Relaxed structures: ZnSiO3

Biaxial strain was applied to ZnSiO3 in the (001) plane. Positive strain is tensile. The atoms and the rest of the lattice relaxed, so that the only stress is the imposed one.

ZnSiO3 (Ibam), -0.75% biaxial strain in the (001) plane, relaxed in PBE (VASP):
{"group": "Ibam", "cell": {"a": 9.399, "b": 10.93, "c": 5.565}, "sites": [["O", "8f", 0.2453, 0.5, 0.25], ["O", "8j", 0.1053, 0.1594, 0], ["O", "8j", 0.106, 0.3345, 0.5], ["Si", "8j", 0.2479, 0.4204, 0.5], ["Zn", "8g", 0, 0.2473, 0.25]]}

ZnSiO3 (Ibam), -1.5% biaxial strain in the (001) plane, relaxed in PBE (VASP):
{"group": "Ibam", "cell": {"a": 9.328, "b": 10.847, "c": 5.599}, "sites": [["O", "8f", 0.2423, 0.5, 0.25], ["O", "8j", 0.1041, 0.157, 0.5], ["O", "8j", 0.1054, 0.333, 0], ["Si", "8j", 0.2468, 0.4212, 0], ["Zn", "8g", 0, 0.2458, 0.25]]}

ZnSiO3 (Ibam), -2.25% biaxial strain in the (001) plane, relaxed in PBE (VASP):
{"group": "Ibam", "cell": {"a": 9.257, "b": 10.765, "c": 5.63}, "sites": [["O", "8f", 0.2402, 0.5, 0.25], ["O", "8j", 0.1026, 0.1548, 0], ["O", "8j", 0.1047, 0.332, 0.5], ["Si", "8j", 0.246, 0.4218, 0.5], ["Zn", "8g", 0, 0.2446, 0.25]]}

ZnSiO3 (Ibam), -2.25% biaxial strain in the (001) plane, other dimensions held, relaxed in PBE (VASP):
{"group": "Ibam", "cell": {"a": 9.257, "b": 10.765, "c": 5.532}, "sites": [["O", "8f", 0.1972, 0.5, 0.25], ["O", "8j", 0.1082, 0.1281, 0], ["O", "8j", 0.1098, 0.3059, 0.5], ["Si", "8j", 0.2247, 0.4209, 0.5], ["Zn", "8g", 0, 0.2183, 0.25]]}
